CdZn3S2O2 (Amm2)

CdZn3S2O2 was modelled from CdZn3O4 (Amm2; itself made from ZnO by substitution) by replacing 50% of the O by S in an ordered pattern.

Method
PBEsol: plane-wave DFT (our DFT code), gave the structure
HSE06+D3(BJ)-ATM: hybrid DFT (our DFT code), at the PBEsol geometry
PBE+U: plane-wave DFT (VASP; U = 7.5 eV on Zn d), at the PBEsol geometry

Computing times, on virtual CPUs of a shared Intel Xeon (Granite Rapids) server
Method | k-points | One run
PBEsol (our DFT code) | 8×5×5 | 78 s on 1 CPU
PBE+U (VASP) | 8×5×5 | not given
r2SCAN+D3(BJ) (our DFT code) | 8×5×5 | 68 s on 1 CPU
HSE06+D3(BJ)-ATM (our DFT code) | 5×3×3 | 4.1 min on 1 CPU
One run is the wall time to compute the 8-atom cell from scratch, at fixed geometry with those k-points, plus any analysis of its bands, orbitals and charges, which differs between methods.

The formation energy's elemental references include the S8 molecule.

Structure
The crystal is orthorhombic (Amm2). Its primitive cell in POSCAR format:
CdZn3S2O2
1.0
3.6176 0 0
0 4.555 4.1321
0 -4.555 4.1321
S O Zn Cd
2 2 3 1
Direct
0.5 0.7872 0.1791
0.5 0.1791 0.7872
0 0.6814 0.6814
0 0.3432 0.3432
0.5 0.792 0.792
0 0.6642 0.3516
0 0.3516 0.6642
0.5 0.2013 0.2013

Zn has 2 O at 1.97 to 2.03 and 2 S at 2.26 to 2.38 Å; Cd has 2 O at 2.16 and 2 S at 2.54 Å.

Stability
At 0 K, PBEsol finds no imaginary vibration at the zone centre. Its PBEsol energy of mixing from CdZn3O4 and CdZn3S4 in the Amm2 structure is +9 meV/atom.

Properties
Property | Method and value
Band gap (eV) | PBEsol gives 0.85, HSE06+D3(BJ)-ATM gives 2.25, PBE+U gives 1.39
Formation energy (eV/atom) | PBEsol gives −1.002
Volume per atom (Å³) | PBEsol gives 17.02
Bulk modulus (GPa) | PBEsol gives 86
Harmonic-mean electron mass (m_e) | PBEsol gives 0.150, PBE+U gives 0.190
Harmonic-mean hole mass (m_e) | PBEsol gives 0.36, PBE+U gives 0.48

In PBEsol the gap is direct; the valence edge is mainly S p and O p.